Relaxed structures: C

In pure C, one C atom in 32 was replaced by N, F or Si. All runs used one cell of 32 atoms, in which the atoms and the lattice relaxed.

N substituting for C in C (R-3m), 1 in 32, relaxed in rev-vdW-DF2 (VASP):
{"group": "R3m", "cell": {"a": 9.843, "c": 9.918}, "sites": [["C", "3a", 0, 0, 0.1667], ["C", "9b", 0.0004, 0.5002, 0.1665], ["C", "9b", 0.0826, 0.1653, 0.8332], ["C", "9b", 0.0836, 0.1671, 0.5], ["C", "9b", 0.1668, 0.3336, 0.1668], ["C", "9b", 0.1668, 0.0834, 0.1668], ["C", "9b", 0.1672, 0.0836, 0.4999], ["C", "18c", 0.0835, 0.416, 0.8334], ["C", "18c", 0.0846, 0.4178, 0.5], ["N", "3a", 0, 0, 0.8328]]}

F substituting for C in C (R-3m), 1 in 32, spin-polarized, relaxed in rev-vdW-DF2 (VASP):
{"group": "R3m", "cell": {"a": 9.856, "c": 10.415}, "sites": [["C", "3a", 0, 0, 0.1736], ["C", "9b", 0.0013, 0.5007, 0.167], ["C", "9b", 0.0836, 0.1671, 0.4926], ["C", "9b", 0.087, 0.174, 0.8476], ["C", "9b", 0.1666, 0.0833, 0.1745], ["C", "9b", 0.1669, 0.3339, 0.1685], ["C", "9b", 0.1671, 0.0835, 0.493], ["C", "18c", 0.0837, 0.4169, 0.8397], ["C", "18c", 0.0846, 0.4174, 0.5062], ["F", "3a", 0, 0, 0.7212]]}

Si substituting for C in C (R-3m), 1 in 32, relaxed in rev-vdW-DF2 (VASP):
{"group": "R3m", "cell": {"a": 9.999, "c": 10.241}, "sites": [["C", "3a", 0, 0, 0.1771], ["C", "9b", 0.0014, 0.5007, 0.1646], ["C", "9b", 0.0833, 0.1665, 0.5007], ["C", "9b", 0.0947, 0.1893, 0.8191], ["C", "9b", 0.1652, 0.0826, 0.1762], ["C", "9b", 0.1667, 0.0834, 0.5025], ["C", "9b", 0.1668, 0.3335, 0.1749], ["C", "18c", 0.0014, 0.2574, 0.8315], ["C", "18c", 0.0031, 0.2493, 0.1748], ["Si", "3a", 0, 0, 0.7713]]}
